Relaxed structures: Ni2InSb

Hydrostatic pressure was applied to Ni2InSb. The atoms and the lattice relaxed at each pressure.

Ni2InSb (Fm-3m), unstable to distortion according to a learned potential, relaxed in SCAN (VASP):
{"group": "Fm-3m", "cell": {"a": 6.305}, "sites": [["In", "4b", 0, 0, 0.5], ["Ni", "8c", 0.25, 0.25, 0.25], ["Sb", "4a", 0, 0, 0]]}

Ni2InSb (Fm-3m), unstable to distortion according to a learned potential, relaxed in PBE (SIESTA):
{"group": "Fm-3m", "cell": {"a": 6.411}, "sites": [["In", "4b", 0, 0, 0.5], ["Ni", "8c", 0.25, 0.25, 0.25], ["Sb", "4a", 0, 0, 0]]}

Ni2InSb (started in Fm-3m), at 2 GPa, relaxed in PBEsol (VASP):
{"group": "I4/mmm", "cell": {"a": 4.433, "c": 6.271}, "sites": [["In", "2a", 0, 0, 0], ["Ni", "4d", 0, 0.5, 0.25], ["Sb", "2b", 0, 0, 0.5]]}

Ni2InSb (started in Fm-3m), at 2 GPa, relaxed in PBE (SIESTA):
{"group": "I4/mmm", "cell": {"a": 4.51, "c": 6.376}, "sites": [["In", "2b", 0, 0, 0.5], ["Ni", "4d", 0, 0.5, 0.25], ["Sb", "2a", 0, 0, 0]]}

Ni2InSb (started in Fm-3m), at 4 GPa, relaxed in PBEsol (VASP):
{"group": "I4/mmm", "cell": {"a": 4.412, "c": 6.241}, "sites": [["In", "2a", 0, 0, 0], ["Ni", "4d", 0, 0.5, 0.25], ["Sb", "2b", 0, 0, 0.5]]}

Ni2InSb (started in Fm-3m), at 4 GPa, relaxed in PBE (SIESTA):
{"group": "I4/mmm", "cell": {"a": 4.483, "c": 6.352}, "sites": [["In", "2a", 0, 0, 0], ["Ni", "4d", 0, 0.5, 0.25], ["Sb", "2b", 0, 0, 0.5]]}

Ni2InSb (started in Fm-3m), at 6 GPa, relaxed in PBEsol (VASP):
{"group": "I4/mmm", "cell": {"a": 4.393, "c": 6.211}, "sites": [["In", "2b", 0, 0, 0.5], ["Ni", "4d", 0, 0.5, 0.25], ["Sb", "2a", 0, 0, 0]]}

Ni2InSb (started in Fm-3m), at 6 GPa, relaxed in PBE (SIESTA):
{"group": "I4/mmm", "cell": {"a": 4.462, "c": 6.321}, "sites": [["In", "2a", 0, 0, 0], ["Ni", "4d", 0, 0.5, 0.25], ["Sb", "2b", 0, 0, 0.5]]}

Ni2InSb (started in Fm-3m), at 8 GPa, relaxed in PBEsol (VASP):
{"group": "I4/mmm", "cell": {"a": 4.375, "c": 6.185}, "sites": [["In", "2b", 0, 0, 0.5], ["Ni", "4d", 0, 0.5, 0.25], ["Sb", "2a", 0, 0, 0]]}

Ni2InSb (Fm-3m), at 8 GPa, relaxed in SCAN (VASP):
{"group": "Fm-3m", "cell": {"a": 6.188}, "sites": [["In", "4b", 0, 0, 0.5], ["Ni", "8c", 0.25, 0.25, 0.25], ["Sb", "4a", 0, 0, 0]]}

Ni2InSb (Fm-3m), at 8 GPa, relaxed in PBE (SIESTA):
{"group": "Fm-3m", "cell": {"a": 6.288}, "sites": [["In", "4b", 0, 0, 0.5], ["Ni", "8c", 0.25, 0.25, 0.25], ["Sb", "4a", 0, 0, 0]]}
